Computed properties of TaSiSb (P4/nmm)

This crystal was derived from TaSiAs (P4/nmm) by replacing As by Sb.

Our DFT code relaxed the cell in r2SCAN, with our DFT code's soft PAW datasets, plane waves to 500 eV, Gaussian smearing of 0.1 eV. A copy was also relaxed with PBEsol (our DFT code).

Computing times, on virtual CPUs of a shared Intel Xeon server
Method | k-points | One run
r2SCAN (our DFT code) | 10×10×5 | 49 s on 1 CPU
PBEsol (our DFT code) | 10×10×5 | 45 s on 1 CPU
TASK (VASP) | 10×10×5 | not given
r2SCAN+SOC (our DFT code) | 10×10×5 | 2.8 min on 1 CPU
HSE06 (our DFT code) | 8×8×4 | 68 s on 4 CPUs
HSEsol (our DFT code) | 8×8×4 | 62 s on 4 CPUs
One run is the wall time to compute the 6-atom cell from scratch, at fixed geometry with those k-points, plus any analysis of its bands, orbitals and charges, which differs between methods.

The plasma energy is the unscreened one, from the bands' slopes on the Fermi surface, which was sampled on a fine grid of its own, and not on the k-mesh. It is not the plasmon's energy, which is shifted by transitions between bands. Among metals that have been measured, Drude fits to optical data mostly come within 10% of such values for simple and noble metals. They are up to about 40% lower for transition metals and their compounds, and lower still for strongly correlated ones. The mean over directions is a root mean square. Spin-orbit coupling can matter with Ta: in tests on metals with 5d elements, it lowered the plasma energy by 5% typically and 17% at most. The resistivity is only the part that phonons cause in a perfect, ordered crystal, by the Boltzmann equation with harmonic phonons and no thermal expansion. In tests, half of 74 compounds measured 1.1 to 2 times r2SCAN's value, or 1.2 to 2.1 times PBEsol's, in part from their defects. A quarter measured more, carbides often several times as much, and a few about a third less than was computed. Spin-orbit coupling is left out, and can matter with Ta: in tests with Ta, W, Re, Ir and Pt, leaving it out put the resistivity 4 to 36% low. The mean over directions is the inverse of the mean conductivity, and is near a polycrystal's value.

The crystal is tetragonal (P4/nmm). Its primitive cell in fractional coordinates:
a, b, c = 3.658, 3.658, 8.156 Å; α, β, γ = 90°, 90°, 90°
Si 0 0 0
Si 0.5 0.5 0
Sb 0.5 0 0.6165
Sb 0 0.5 0.3835
Ta 0.5 0 0.2385
Ta 0 0.5 0.7615

Formation energy (eV/atom): r2SCAN gives −0.316, PBEsol gives −0.384
Volume per atom (Å³): r2SCAN gives 18.19, PBEsol gives 17.88
Resistivity from phonons at 300 K (mean over directions), in μΩ cm: r2SCAN gives 28.9, PBEsol gives 27.8
Drude plasma energy (mean over directions), in eV: r2SCAN gives 2.47, PBEsol gives 2.59

It has no band gap in r2SCAN, and the states at the Fermi level are mainly Ta d. It has none in HSE06 or HSEsol either.

At 0 K, r2SCAN finds no imaginary vibration in a supercell of 192 atoms.